Relaxed structures: Ti

Hydrostatic pressure was applied to Ti. The atoms and the lattice relaxed at each pressure.

Ti (P6/mmm), at 4 GPa, relaxed in PBEsol:
{"group": "P6/mmm", "cell": {"a": 4.466, "c": 2.772}, "sites": [["Ti", "1a", 0, 0, 0], ["Ti", "2d", "1/3", "2/3", 0.5]]}

Ti (P6/mmm), at 4 GPa, relaxed in r2SCAN:
{"group": "P6/mmm", "cell": {"a": 4.518, "c": 2.797}, "sites": [["Ti", "1a", 0, 0, 0], ["Ti", "2d", "1/3", "2/3", 0.5]]}

Ti (P6/mmm), at 8 GPa, relaxed in PBEsol:
{"group": "P6/mmm", "cell": {"a": 4.421, "c": 2.748}, "sites": [["Ti", "1a", 0, 0, 0], ["Ti", "2d", "1/3", "2/3", 0.5]]}

Ti (P6/mmm), at 12 GPa, relaxed in r2SCAN:
{"group": "P6/mmm", "cell": {"a": 4.431, "c": 2.752}, "sites": [["Ti", "1a", 0, 0, 0], ["Ti", "2d", "1/3", "2/3", 0.5]]}
